Trigonal Pd6Ag2Cu3 from first principles

The starting structure is a calculated one from the Alexandria database (agm005589611).

Our DFT code relaxed the cell in r2SCAN, with our DFT code's soft PAW datasets, plane waves to 500 eV, Gaussian smearing of 0.1 eV. That geometry also served for MS-PBEl (VASP). A copy was also relaxed with PBEsol (our DFT code) and the machine-learned potential PET-OMat-S.

Computing times, on virtual CPUs of a shared AMD EPYC server
Method | k-points | One run
r2SCAN (our DFT code) | 13×13×13 | 3.8 min on 4 CPUs
r2SCAN (VASP) | 13×13×13 | not given
PBEsol (our DFT code) | 13×13×13 | 2.2 min on 2 CPUs
MS-PBEl (VASP) | 13×13×13 | not given
r2SCAN+D3(BJ)-ATM (our DFT code) | 13×13×13 | 2.2 min on 2 CPUs
PET-OMat-S | n/a | under 1 s on 1 CPU
One run is the wall time to compute the 11-atom cell from scratch, at fixed geometry with those k-points, plus any analysis of its bands, orbitals and charges, which differs between methods.

MS-PBEl is a meta-GGA “made simple”, meant for molecules on metals. The density of states is a broadened average over interpolated bands, and can be 20% or more from the value at the Fermi level itself. The k-mesh alone can make changes of about 3% in the density of states, so its trend here is hardly resolved.

Formation energy (eV/atom): r2SCAN gives −0.065, PBEsol gives −0.050, PET-OMat-S gives −0.069
Bulk modulus (GPa): PBEsol gives 176, PET-OMat-S gives 140
Density of states within 0.4 eV of E_F (states/eV per atom): r2SCAN gives 0.69, PBEsol gives 0.77, MS-PBEl gives 0.78
Shear modulus (GPa): PBEsol gives 60, PET-OMat-S gives 50

At 0 K, PBEsol finds no imaginary vibration at the zone centre.

The crystal is trigonal (R-3m). Its primitive cell in extended XYZ format, in Å:
11
Lattice="1.3797 2.3898 0 -1.3797 2.3898 0 0 -1.5932 24.1375" pbc="T T T"
Cu 0 0 0
Cu 0 0 19.99
Cu 0 3.186 4.147
Pd 0 0 6.209
Pd 0 3.186 17.929
Pd 0 0 13.217
Pd 0 3.186 10.92
Pd 0 1.593 2.073
Pd 0 1.593 22.064
Ag 0 1.593 8.575
Ag 0 1.593 15.563